Relaxed structures: Cu2HgSiO4

In Cu2HgSiO4, a fraction x of the Hg atoms was replaced by Cd. Every composition used one cell of 16 atoms with 2 of these sites, and the atoms and the lattice relaxed.

Cu2HgSiO4 (Pmn21), relaxed in SG4 (VASP):
{"group": "Pmn2_1", "cell": {"a": 6.451, "b": 5.121, "c": 5.729}, "sites": [["Cu", "4b", 0.1984, 0.1982, 0.5153], ["Hg", "2a", 0, 0.6653, 0.539], ["O", "2a", 0, 0.2289, 0.2585], ["O", "2a", 0, 0.6305, 0.9541], ["O", "4b", 0.2066, 0.1751, 0.8587], ["Si", "2a", 0, 0.3094, 0.984]]}

Cu4CdHgSi2O8 (Pm), relaxed in PBEsol (GPAW):
{"group": "Pm", "cell": {"a": 5.196, "b": 6.422, "c": 5.683, "beta": 90.34}, "sites": [["Cd", "1a", 0.6702, 0, 0.4752], ["Cu", "2c", 0.1871, 0.2026, 0.4731], ["Cu", "2c", 0.7964, 0.3006, 0.9884], ["Hg", "1b", 0.3479, 0.5, 0.967], ["O", "1a", 0.2892, 0, 0.7238], ["O", "1a", 0.622, 0, 0.088], ["O", "1b", 0.3674, 0.5, 0.5397], ["O", "1b", 0.7829, 0.5, 0.248], ["O", "2c", 0.163, 0.2072, 0.1246], ["O", "2c", 0.8144, 0.2861, 0.6426], ["Si", "1a", 0.3125, 0, 0.0133], ["Si", "1b", 0.6861, 0.5, 0.5206]]}

Cu4CdHgSi2O8 (Pm), relaxed in SG4 (VASP):
{"group": "Pm", "cell": {"a": 5.181, "b": 6.431, "c": 5.668, "beta": 90.34}, "sites": [["Cd", "1a", 0.674, 0, 0.473], ["Cu", "2c", 0.1896, 0.2023, 0.4738], ["Cu", "2c", 0.7965, 0.3023, 0.9901], ["Hg", "1b", 0.3465, 0.5, 0.9664], ["O", "1a", 0.2826, 0, 0.7248], ["O", "1a", 0.6207, 0, 0.0826], ["O", "1b", 0.3682, 0.5, 0.5343], ["O", "1b", 0.7871, 0.5, 0.25], ["O", "2c", 0.1623, 0.2053, 0.1258], ["O", "2c", 0.8133, 0.2881, 0.6443], ["Si", "1a", 0.3109, 0, 0.0129], ["Si", "1b", 0.6865, 0.5, 0.5209]]}

Cu2CdSiO4 (Pmn21), relaxed in PBEsol (GPAW):
{"group": "Pmn2_1", "cell": {"a": 6.398, "b": 5.196, "c": 5.658}, "sites": [["Cd", "2a", 0, 0.6699, 0.5277], ["Cu", "4b", 0.1999, 0.1944, 0.5236], ["O", "2a", 0, 0.2903, 0.2693], ["O", "2a", 0, 0.6323, 0.9166], ["O", "4b", 0.2123, 0.176, 0.8712], ["Si", "2a", 0, 0.3204, 0.9804]]}

Cu2CdSiO4 (Pmn21), relaxed in SG4 (VASP):
{"group": "Pmn2_1", "cell": {"a": 6.418, "b": 5.176, "c": 5.649}, "sites": [["Cd", "2a", 0, 0.6737, 0.53], ["Cu", "4b", 0.1982, 0.1957, 0.5226], ["O", "2a", 0, 0.2829, 0.2672], ["O", "2a", 0, 0.6318, 0.9221], ["O", "4b", 0.2103, 0.1766, 0.8694], ["Si", "2a", 0, 0.3192, 0.9802]]}
